Computed properties of TaSi5C3Ge3 (Cm)

This crystal was derived from SnSi5C3Ge3 (Cm; itself made from SiC by substitution) by replacing Sn by Ta.

The geometry is from r2SCAN (VASP, 520 eV cutoff) under symmetry constraints. Values from the machine-learned potential SevenNet-0 follow a separate relaxation.

Computing times, on virtual CPUs of a shared Intel Xeon server
Method | k-points | One run
r2SCAN (VASP) | 10×5×10 | not given
r2SCAN (GPAW) | 10×5×10 | 14 min on 8 CPUs
LAK (VASP) | 10×5×10 | not given
SevenNet-0 | n/a | under 1 s on 1 CPU
One run is the wall time to compute the 12-atom cell from scratch, at fixed geometry with those k-points, plus any analysis of its bands, orbitals and charges, which differs between methods.

The formation energy's elemental references include diamond-cubic C. The density of states is a broadened average over interpolated bands, and can be 20% or more from the value at the Fermi level itself.

The crystal is monoclinic (Cm). Its primitive cell in POSCAR format:
TaSi5C3Ge3
1.0
0 3.154 0
-0.025 0 6.0158
9.5534 -1.577 -0.0428
C Si Ge Ta
3 5 3 1
Direct
0.8973 0.1456 0.7947
0.7895 0.5787 0.579
0.5407 0.1332 0.0813
0.8763 0.4489 0.7526
0.4419 0.0559 0.8839
0.239 0.5353 0.4779
0.5496 0.449 0.0992
0.0885 0.0387 0.1769
0.445 0.652 0.89
0.2106 0.1322 0.4213
0.1192 0.6475 0.2384
0.8024 0.933 0.6048

Method | Formation energy (eV/atom) | Volume per atom (Å³) | Bulk modulus (GPa) | Density of states within 0.4 eV of E_F (states/eV per atom)
r2SCAN | 0.198 | 15.11 | n/a | 0.28
SevenNet-0 | 0.112 | 15.18 | 110 | n/a

It has no band gap in r2SCAN.

At 0 K, SevenNet-0 finds it unstable, with imaginary vibration in a supercell of 24 atoms (down to 75i cm⁻¹). In r2SCAN it is unstable against its elements.